Relaxed structures from a DFT study of Cd on Hf's site in HfO2 (P21/c)

They can include metastable forms and reference structures, such as a clean host or a free molecule. Learned potentials proposed many of the starting structures, and made any amorphous part.

A periodic cell (CdHf23O48, charge +2), relaxed in HSE06:
72
Lattice="5.9776 -5.1817 -5.2301 5.9776 5.1817 -5.2301 3.3847 0 10.4407" pbc="T T T"
O 8.431 0.801 -7.024
Hf 10.148 -0.258 -6.753
Hf 7.271 2.354 -6.338
O 8.967 -1.846 -5.871
O 10.76 1.252 -5.267
O 6.106 3.762 -5.263
O 6.27 -1.305 -5.126
O 11.383 -1.226 -5.138
O 7.99 1.726 -4.393
Hf 10 -2.335 -4.14
Hf 9.672 2.812 -4.107
Hf 6.815 0.192 -3.726
Hf 12.016 0.246 -3.713
O 8.583 -0.966 -3.399
O 7.982 -3.04 -3.328
O 5.292 1.272 -2.747
O 10.419 1.327 -2.708
O 5.283 -3.862 -2.574
O 5.75 -1.32 -2.517
O 10.933 -1.301 -2.53
O 5.66 3.735 -2.467
O 8.002 -3.452 -2.139
O 7.647 0.865 -1.855
O 12.829 0.975 -1.938
O 2.453 0.871 -1.767
Hf 14.465 -0.247 -1.565
Hf 4.155 -0.199 -1.542
Hf 9.356 -0.187 -1.539
Hf 6.467 2.357 -1.146
Hf 6.186 -2.726 -1.031
O 8.065 -1.706 -0.868
O 3.022 -1.748 -0.787
O 8.136 3.576 -0.847
O 4.869 1.276 -0.125
O 10.014 1.257 -0.129
O 5.302 -1.255 0.113
O 10.395 -1.283 0.069
O 7.257 -3.645 0.512
O 7.207 1.702 0.736
O 12.377 1.621 0.762
Hf 8.883 -2.437 1.004
Hf 8.902 2.805 1.056
Cd 0.793 0.004 1.439
Hf 6.053 0.214 1.489
Hf 11.11 0.2 1.503
O 7.683 -0.972 1.758
O 7.699 4.245 1.833
O 12.74 -0.98 1.879
O 2.732 -0.729 1.854
O 9.55 -3.862 2.403
O 4.529 1.343 2.467
O 9.539 1.322 2.459
O 4.992 -1.353 2.742
O 9.987 -1.346 2.653
O 10.041 3.837 2.665
O 6.794 0.89 3.36
Hf 3.532 -0.276 3.683
Hf 8.451 -0.225 3.678
Hf 10.606 -2.741 3.976
Hf 5.635 -2.839 4.144
Hf 5.602 2.376 4.128
O 7.31 -1.705 4.463
O 7.175 3.573 4.467
O 9.241 -3.87 5.036
O 4.017 1.233 5.049
O 9.095 1.183 5.093
O 4.522 -1.29 5.311
O 6.316 1.667 5.985
Hf 8.083 -2.424 6.316
Hf 8.002 2.783 6.297
Hf 5.152 0.173 6.722
O 6.837 -0.926 7.045

A periodic cell (CdHf23O48, charge +1, net moment 1 μB), relaxed in HSE06:
72
Lattice="5.9776 -5.1817 -5.2301 5.9776 5.1817 -5.2301 3.3847 0 10.4407" pbc="T T T"
O 8.351 0.761 -6.947
Hf 10.106 -0.237 -6.728
Hf 7.276 2.405 -6.299
O 8.95 -1.848 -5.873
O 10.847 1.235 -5.298
O 6.154 3.854 -5.173
O 6.237 -1.264 -5.126
O 11.339 -1.227 -5.077
O 8.019 1.811 -4.34
Hf 9.845 2.676 -4.217
Hf 9.928 -2.306 -4.104
Hf 6.864 0.198 -3.701
Hf 12.044 0.242 -3.67
Cd 6.58 -5.007 -3.62
O 8.575 -0.968 -3.401
O 5.305 1.283 -2.731
O 10.445 1.32 -2.722
O 5.056 -3.765 -2.58
O 5.794 -1.312 -2.516
O 10.935 -1.301 -2.499
O 5.623 3.744 -2.414
O 7.696 -4.156 -1.92
O 2.464 0.932 -1.817
O 7.64 0.878 -1.837
O 12.771 0.935 -1.816
Hf 4.164 -0.193 -1.499
Hf 9.33 -0.207 -1.528
Hf 14.474 -0.202 -1.517
Hf 6.42 -2.791 -1.134
Hf 6.467 2.356 -1.122
O 3.089 -1.832 -0.862
O 8.146 3.54 -0.906
O 8.125 -1.664 -0.794
O 4.929 1.308 -0.113
O 9.974 1.292 -0.134
O 5.348 -1.24 0.104
O 10.446 -1.224 0.101
O 2.857 0.386 0.604
O 7.182 -3.466 0.745
O 7.203 1.742 0.784
O 12.278 1.734 0.799
Hf 8.856 -2.34 1.043
Hf 8.91 2.824 1.063
O 2.834 -0.567 1.495
Hf 6.019 0.23 1.51
Hf 11.103 0.244 1.518
O 7.673 -0.88 1.829
O 7.747 4.315 1.821
O 12.76 -0.906 1.854
O 9.526 -3.825 2.443
O 4.461 1.378 2.505
O 9.525 1.371 2.48
O 4.793 -1.316 2.699
O 9.97 -1.307 2.673
O 10.05 3.872 2.712
O 6.74 0.902 3.4
Hf 8.433 -0.18 3.709
Hf 3.353 -0.09 3.75
Hf 10.584 -2.722 3.987
Hf 5.561 -2.774 4.136
Hf 5.598 2.414 4.159
O 7.258 -1.668 4.446
O 7.247 3.53 4.445
O 9.208 -3.815 5.059
O 9.11 1.238 5.124
O 4.002 1.295 5.112
O 4.477 -1.218 5.329
O 6.312 1.72 6.009
Hf 8.021 -2.355 6.337
Hf 8.022 2.797 6.322
Hf 5.141 0.226 6.75
O 6.849 -0.847 7.051

A periodic cell (CdHf23O48), relaxed in DD-RSH-CAM:
72
Lattice="5.9776 -5.1817 -5.2301 5.9776 5.1817 -5.2301 3.3847 0 10.4407" pbc="T T T"
O 8.421 0.793 -7.02
Hf 10.159 -0.238 -6.734
Hf 7.283 2.373 -6.338
O 8.931 -1.872 -5.865
O 10.863 1.242 -5.347
O 6.111 3.788 -5.258
O 6.264 -1.295 -5.126
O 11.291 -1.263 -5.082
O 8.016 1.762 -4.449
Hf 9.761 2.788 -4.182
Hf 9.806 -2.335 -4.032
Hf 6.872 0.224 -3.734
Hf 12 0.236 -3.738
O 8.656 -0.746 -3.463
O 7.909 -3.229 -3.159
O 5.291 1.297 -2.745
O 10.461 1.352 -2.743
O 5.21 -3.836 -2.627
O 5.769 -1.292 -2.538
O 10.884 -1.325 -2.496
O 5.653 3.759 -2.443
O 7.888 -4.035 -1.972
O 7.622 0.934 -1.861
O 12.793 0.933 -1.907
O 2.453 0.864 -1.783
Hf 14.452 -0.235 -1.566
Hf 4.185 -0.208 -1.549
Hf 9.318 -0.163 -1.548
Hf 6.397 -2.758 -1.177
Hf 6.408 2.37 -1.102
O 3.043 -1.75 -0.838
O 8.113 -1.633 -0.826
O 8.102 3.57 -0.814
O 4.845 1.256 -0.104
O 10.012 1.279 -0.148
O 5.356 -1.273 0.063
O 10.434 -1.257 0.088
O 7.232 -3.559 0.623
O 7.205 1.69 0.741
O 12.356 1.65 0.757
Hf 8.868 -2.384 0.988
Hf 8.889 2.811 1.042
Cd 0.85 0.019 1.441
Hf 6.03 0.201 1.484
Hf 11.123 0.21 1.497
O 2.788 -0.854 1.804
O 7.7 -0.924 1.801
O 7.69 4.254 1.829
O 12.753 -0.961 1.876
O 9.554 -3.852 2.393
O 9.556 1.337 2.449
O 4.527 1.332 2.485
O 5.026 -1.334 2.734
O 9.987 -1.33 2.66
O 10.026 3.852 2.66
O 6.797 0.909 3.362
Hf 3.471 -0.274 3.647
Hf 8.446 -0.211 3.678
Hf 10.593 -2.75 3.964
Hf 5.632 -2.818 4.126
Hf 5.59 2.376 4.133
O 7.314 -1.704 4.45
O 7.196 3.554 4.462
O 9.214 -3.861 5.005
O 4.048 1.237 5.064
O 9.116 1.205 5.086
O 4.497 -1.284 5.306
O 6.332 1.678 5.994
Hf 8.091 -2.42 6.316
Hf 8.009 2.797 6.301
Hf 5.151 0.184 6.716
O 6.846 -0.912 7.029

A periodic cell (CdHf23O48, charge -2), relaxed in DD-RSH-CAM:
72
Lattice="5.9776 -5.1817 -5.2301 5.9776 5.1817 -5.2301 3.3847 0 10.4407" pbc="T T T"
O 8.445 0.841 -7.033
Hf 10.217 -0.199 -6.786
Hf 7.32 -2.815 -6.298
Hf 7.292 2.391 -6.316
O 9.038 -1.702 -6.065
O 10.87 1.229 -5.318
O 6.144 3.841 -5.226
O 11.339 -1.26 -5.106
O 6.216 -1.245 -5.118
O 8.05 -3.339 -4.467
O 8.032 1.735 -4.431
Hf 9.735 -2.375 -4.171
Hf 9.774 2.797 -4.145
Hf 6.87 0.209 -3.715
Hf 11.98 0.213 -3.704
O 8.612 -0.829 -3.425
O 5.304 1.285 -2.755
O 10.414 1.339 -2.723
O 5.196 -3.784 -2.644
O 5.818 -1.33 -2.511
O 10.886 -1.321 -2.495
O 5.677 3.74 -2.462
O 2.51 0.856 -1.824
O 7.608 0.873 -1.819
O 12.711 0.859 -1.82
O 7.655 -4.292 -1.655
Hf 4.224 -0.233 -1.548
Hf 9.323 -0.207 -1.533
Hf 14.451 -0.208 -1.539
Hf 6.444 -2.835 -1.099
Hf 6.42 2.369 -1.094
O 3.054 -1.742 -0.819
O 8.157 -1.705 -0.8
O 8.151 3.435 -0.807
O 4.877 1.245 -0.131
O 9.985 1.261 -0.123
O 5.351 -1.259 0.098
O 10.456 -1.249 0.11
O 7.174 1.718 0.805
O 12.28 1.733 0.796
O 7.153 -3.414 0.854
Hf 8.896 -2.382 1.075
Hf 8.889 2.805 1.068
Cd 0.919 0.145 1.503
Hf 5.999 0.2 1.528
Hf 11.123 0.217 1.522
O 2.776 -0.905 1.846
O 7.741 -0.851 1.797
O 12.826 -0.854 1.764
O 7.724 4.317 1.796
O 9.578 -3.866 2.447
O 4.461 1.345 2.486
O 9.546 1.344 2.483
O 5.024 -1.341 2.739
O 10.017 -1.342 2.714
O 10.042 3.848 2.678
O 6.759 0.882 3.403
Hf 3.328 -0.215 3.681
Hf 8.464 -0.222 3.693
Hf 5.593 -2.798 4.135
Hf 5.57 2.38 4.126
O 7.282 -1.699 4.423
O 7.239 3.486 4.407
O 9.036 -3.844 4.982
O 9.121 1.235 5.092
O 4.036 1.266 5.104
O 4.472 -1.254 5.322
O 6.333 1.713 6.008
Hf 8.073 -2.425 6.304
Hf 8.039 2.819 6.288
Hf 5.16 0.205 6.73
O 6.874 -0.891 7.02

A periodic cell (CdHf23O48, charge -1, net moment 1 μB), relaxed in DD-RSH-CAM:
72
Lattice="5.9776 -5.1817 -5.2301 5.9776 5.1817 -5.2301 3.3847 0 10.4407" pbc="T T T"
O 8.469 0.869 -7.048
Hf 10.214 -0.202 -6.775
Hf 7.305 -2.806 -6.289
Hf 7.288 2.392 -6.325
O 9.029 -1.694 -6.045
O 10.837 1.26 -5.312
O 6.135 3.84 -5.236
O 11.336 -1.254 -5.113
O 6.211 -1.243 -5.109
O 8.04 -3.349 -4.433
O 8.017 1.749 -4.43
Hf 9.73 -2.371 -4.161
Hf 9.736 2.798 -4.13
Hf 6.861 0.222 -3.714
Hf 11.973 0.199 -3.719
O 8.602 -0.823 -3.427
O 5.298 1.308 -2.753
O 10.418 1.338 -2.726
O 5.295 -3.776 -2.629
O 5.788 -1.289 -2.5
O 10.882 -1.32 -2.499
O 5.694 3.763 -2.466
O 12.741 0.89 -1.876
O 2.499 0.88 -1.828
O 7.613 0.893 -1.829
O 7.657 -4.301 -1.559
Hf 14.454 -0.21 -1.556
Hf 4.194 -0.195 -1.545
Hf 9.313 -0.207 -1.539
Hf 6.342 -2.726 -1.069
Hf 6.43 2.384 -1.1
O 3.038 -1.71 -0.789
O 8.128 -1.701 -0.816
O 8.173 3.458 -0.798
O 10.003 1.249 -0.124
O 4.885 1.258 -0.131
O 5.336 -1.258 0.114
O 10.438 -1.267 0.111
O 7.208 -3.513 0.717
O 7.194 1.705 0.786
O 12.315 1.698 0.785
Hf 8.902 -2.387 1.059
Hf 8.895 2.801 1.072
Cd 0.903 0.123 1.467
Hf 6.019 0.224 1.52
Hf 11.12 0.21 1.524
O 7.714 -0.901 1.804
O 12.824 -0.862 1.789
O 7.709 4.286 1.804
O 2.744 -0.886 1.908
O 9.574 -3.86 2.435
O 4.461 1.328 2.487
O 9.548 1.335 2.479
O 5.026 -1.351 2.748
O 10.015 -1.337 2.718
O 10.04 3.85 2.676
O 6.768 0.892 3.384
Hf 3.47 -0.292 3.707
Hf 8.466 -0.226 3.694
Hf 5.618 -2.833 4.143
Hf 5.575 2.384 4.121
O 7.278 -1.689 4.444
O 7.224 3.513 4.418
O 9.033 -3.841 4.976
O 4.034 1.242 5.086
O 9.121 1.239 5.084
O 4.507 -1.279 5.328
O 6.329 1.71 5.995
Hf 8.076 -2.414 6.303
Hf 8.033 2.823 6.287
Hf 5.16 0.212 6.732
O 6.858 -0.898 7.039

A periodic cell (CdHf23O48, charge +2), relaxed in DD-RSH-CAM:
72
Lattice="5.9776 -5.1817 -5.2301 5.9776 5.1817 -5.2301 3.3847 0 10.4407" pbc="T T T"
O 8.445 0.818 -7.043
Hf 10.151 -0.249 -6.758
Hf 7.272 2.357 -6.339
O 8.964 -1.837 -5.863
O 10.77 1.262 -5.268
O 6.093 3.755 -5.262
O 6.258 -1.309 -5.124
O 11.378 -1.22 -5.138
O 7.999 1.711 -4.414
Hf 10.012 -2.331 -4.148
Hf 9.668 2.806 -4.11
Hf 6.817 0.189 -3.731
Hf 12.019 0.247 -3.713
O 8.573 -0.996 -3.387
O 7.989 -3.005 -3.312
O 5.301 1.266 -2.757
O 10.425 1.321 -2.708
O 5.304 -3.861 -2.571
O 5.739 -1.318 -2.515
O 10.924 -1.303 -2.531
O 5.648 3.727 -2.463
O 7.998 -3.429 -2.161
O 7.654 0.876 -1.878
O 12.834 0.977 -1.946
O 2.462 0.887 -1.787
Hf 14.46 -0.249 -1.564
Hf 4.15 -0.196 -1.548
Hf 9.347 -0.195 -1.536
Hf 6.474 2.355 -1.15
Hf 6.193 -2.708 -1.023
O 3.011 -1.731 -0.772
O 8.059 -1.691 -0.846
O 8.139 3.571 -0.831
O 4.881 1.281 -0.133
O 10.024 1.252 -0.129
O 5.29 -1.251 0.117
O 10.39 -1.287 0.072
O 7.256 -3.642 0.512
O 12.387 1.608 0.749
O 7.211 1.694 0.725
Hf 8.876 -2.431 1
Hf 8.898 2.802 1.061
Cd 0.785 -0.013 1.443
Hf 6.057 0.212 1.491
Hf 11.114 0.197 1.503
O 7.678 -0.975 1.779
O 7.695 4.241 1.842
O 12.738 -0.986 1.888
O 2.721 -0.75 1.878
O 9.56 -3.857 2.398
O 4.529 1.339 2.46
O 9.549 1.321 2.457
O 4.988 -1.358 2.748
O 9.979 -1.338 2.659
O 10.032 3.843 2.669
O 6.794 0.897 3.349
Hf 3.539 -0.287 3.688
Hf 8.444 -0.224 3.681
Hf 10.609 -2.736 3.969
Hf 5.64 -2.845 4.145
Hf 5.599 2.376 4.126
O 7.304 -1.699 4.477
O 7.168 3.574 4.474
O 9.26 -3.871 5.035
O 4.021 1.23 5.042
O 9.107 1.182 5.088
O 4.515 -1.297 5.315
O 6.319 1.655 5.97
Hf 8.079 -2.424 6.315
Hf 7.992 2.776 6.295
Hf 5.151 0.171 6.722
O 6.828 -0.936 7.058

A periodic cell (CdHf23O48, charge +1, net moment 1 μB), relaxed in DD-RSH-CAM:
72
Lattice="5.9776 -5.1817 -5.2301 5.9776 5.1817 -5.2301 3.3847 0 10.4407" pbc="T T T"
O 8.363 0.776 -6.967
Hf 10.106 -0.231 -6.732
Hf 7.277 2.404 -6.3
O 8.942 -1.841 -5.859
O 10.858 1.243 -5.302
O 6.139 3.843 -5.175
O 6.226 -1.267 -5.124
O 11.333 -1.22 -5.074
O 8.031 1.788 -4.364
Hf 9.849 2.673 -4.223
Hf 9.938 -2.292 -4.099
Hf 6.864 0.195 -3.7
Hf 12.05 0.244 -3.669
Cd 6.576 -5.024 -3.619
O 8.575 -0.967 -3.389
O 5.313 1.279 -2.735
O 10.457 1.322 -2.726
O 5.071 -3.772 -2.584
O 5.788 -1.315 -2.517
O 10.927 -1.296 -2.493
O 5.611 3.737 -2.41
O 7.699 -4.151 -1.925
O 7.646 0.891 -1.851
O 2.47 0.933 -1.816
O 12.779 0.95 -1.831
Hf 4.168 -0.197 -1.501
Hf 9.325 -0.202 -1.527
Hf 14.466 -0.203 -1.515
Hf 6.427 -2.789 -1.133
Hf 6.467 2.355 -1.121
O 8.14 3.549 -0.895
O 3.081 -1.821 -0.848
O 8.119 -1.653 -0.783
O 4.929 1.31 -0.112
O 9.985 1.297 -0.14
O 5.34 -1.24 0.108
O 10.434 -1.225 0.105
O 2.862 0.364 0.62
O 7.193 -3.478 0.732
O 7.208 1.73 0.768
O 12.289 1.721 0.784
Hf 8.852 -2.339 1.044
Hf 8.903 2.822 1.063
O 2.819 -0.58 1.498
Hf 6.022 0.23 1.51
Hf 11.108 0.243 1.515
O 7.664 -0.89 1.84
O 7.739 4.302 1.837
O 12.753 -0.917 1.867
O 9.54 -3.825 2.438
O 4.468 1.379 2.499
O 9.537 1.371 2.472
O 4.787 -1.313 2.707
O 9.96 -1.3 2.676
O 10.039 3.878 2.717
O 6.745 0.917 3.386
Hf 8.425 -0.177 3.706
Hf 3.35 -0.084 3.755
Hf 10.585 -2.716 3.975
Hf 5.567 -2.768 4.135
Hf 5.599 2.417 4.159
O 7.251 -1.653 4.462
O 7.233 3.544 4.462
O 9.225 -3.815 5.056
O 9.119 1.236 5.119
O 4.01 1.299 5.105
O 4.464 -1.22 5.337
O 6.318 1.706 5.998
Hf 8.017 -2.357 6.336
Hf 8.014 2.791 6.321
Hf 5.144 0.222 6.752
O 6.841 -0.859 7.067

A periodic cell (CdHf23O48, charge +2), relaxed in HSE06:
72
Lattice="5.9776 -5.1817 -5.2301 5.9776 5.1817 -5.2301 3.3847 0 10.4407" pbc="T T T"
O 8.439 0.809 -7.023
Hf 10.163 -0.24 -6.746
Hf 7.268 2.356 -6.341
O 8.962 -1.843 -5.851
O 10.798 1.252 -5.284
O 6.103 3.767 -5.264
O 6.26 -1.289 -5.123
O 11.374 -1.233 -5.121
O 8.019 1.669 -4.426
Hf 10.012 -2.393 -4.155
Hf 9.698 2.789 -4.126
Hf 6.74 0.241 -3.735
Hf 12.015 0.248 -3.717
O 8.568 -0.898 -3.436
O 8.018 -3.109 -3.329
O 5.253 1.294 -2.743
O 10.413 1.31 -2.719
O 5.282 -3.846 -2.581
O 5.766 -1.302 -2.524
O 10.875 -1.319 -2.527
O 5.665 3.749 -2.459
O 7.985 -3.697 -2.172
O 7.641 0.909 -1.886
O 12.821 0.975 -1.934
O 2.452 0.876 -1.757
Hf 14.463 -0.237 -1.564
Hf 4.144 -0.212 -1.539
Hf 9.347 -0.161 -1.486
Hf 6.258 -2.716 -1.056
Hf 6.474 2.367 -1.143
O 3.011 -1.748 -0.788
O 8.068 -1.634 -0.842
O 8.123 3.594 -0.822
O 4.878 1.269 -0.127
O 10.009 1.273 -0.12
O 5.313 -1.266 0.1
O 10.419 -1.265 0.082
O 7.27 -3.634 0.529
O 7.219 1.686 0.732
O 12.374 1.626 0.764
Hf 8.886 -2.412 0.988
Hf 8.899 2.82 1.061
Cd 0.8 -0.007 1.433
Hf 6.072 0.192 1.49
Hf 11.115 0.207 1.513
O 7.687 -0.982 1.807
O 2.724 -0.805 1.847
O 7.682 4.238 1.848
O 12.745 -0.964 1.89
O 9.552 -3.856 2.398
O 4.544 1.312 2.457
O 9.543 1.332 2.466
O 5.005 -1.366 2.734
O 9.998 -1.335 2.661
O 10.038 3.845 2.663
O 6.8 0.899 3.36
Hf 3.523 -0.283 3.662
Hf 8.449 -0.231 3.682
Hf 10.603 -2.74 3.974
Hf 5.639 -2.83 4.148
Hf 5.6 2.377 4.12
O 7.304 -1.699 4.475
O 7.166 3.589 4.47
O 9.234 -3.86 5.036
O 4.018 1.243 5.033
O 9.076 1.203 5.097
O 4.518 -1.279 5.311
O 6.308 1.679 5.988
Hf 8.081 -2.427 6.322
Hf 7.981 2.806 6.296
Hf 5.149 0.182 6.723
O 6.84 -0.922 7.051

A periodic cell (CdHf23O48, charge +2), relaxed in DD-RSH-CAM:
72
Lattice="5.9776 -5.1817 -5.2301 5.9776 5.1817 -5.2301 3.3847 0 10.4407" pbc="T T T"
O 8.421 0.794 -7.036
Hf 10.118 -0.285 -6.747
Hf 7.28 2.36 -6.334
O 8.95 -1.854 -5.855
O 10.76 1.236 -5.276
O 6.091 3.75 -5.264
O 6.28 -1.313 -5.117
O 11.354 -1.238 -5.121
O 7.99 1.748 -4.402
Hf 9.95 -2.307 -4.095
Hf 9.675 2.826 -4.124
Hf 6.875 0.177 -3.719
Hf 12.037 0.24 -3.729
O 8.651 -0.862 -3.392
O 7.949 -3.225 -3.339
O 5.316 1.25 -2.746
O 10.456 1.357 -2.715
O 5.242 -3.886 -2.585
O 5.753 -1.348 -2.526
O 10.952 -1.293 -2.518
O 5.627 3.714 -2.454
O 7.967 -3.598 -2.102
O 12.831 0.983 -1.946
O 2.467 0.878 -1.781
O 7.655 0.881 -1.832
Hf 4.17 -0.193 -1.553
Hf 14.454 -0.249 -1.555
Hf 9.419 -0.086 -1.588
Hf 6.145 -2.785 -1.066
Hf 6.453 2.358 -1.124
O 3.031 -1.745 -0.793
O 7.986 -1.596 -0.824
O 8.124 3.585 -0.826
O 4.875 1.27 -0.116
O 10.046 1.299 -0.138
O 5.315 -1.269 0.094
O 10.352 -1.268 0.052
O 7.254 -3.616 0.506
O 12.386 1.624 0.745
O 7.213 1.706 0.742
Hf 8.901 -2.445 1.048
Hf 8.902 2.814 1.049
Cd 0.768 -0.042 1.456
Hf 6.043 0.221 1.487
Hf 11.124 0.204 1.49
O 7.688 -0.962 1.725
O 7.708 4.259 1.837
O 12.726 -1.001 1.881
O 2.722 -0.773 1.865
O 9.562 -3.864 2.41
O 9.553 1.322 2.442
O 4.532 1.36 2.477
O 9.979 -1.351 2.657
O 4.991 -1.322 2.743
O 10.033 3.84 2.67
O 6.803 0.896 3.346
Hf 3.505 -0.259 3.678
Hf 8.464 -0.202 3.672
Hf 10.603 -2.748 3.981
Hf 5.661 -2.799 4.139
Hf 5.604 2.377 4.126
O 7.33 -1.687 4.461
O 7.168 3.575 4.48
O 9.242 -3.879 5.032
O 9.117 1.175 5.083
O 4.008 1.264 5.051
O 4.513 -1.263 5.305
O 6.32 1.653 5.971
Hf 8.092 -2.426 6.309
Hf 8.002 2.755 6.298
Hf 5.162 0.165 6.731
O 6.841 -0.931 7.047
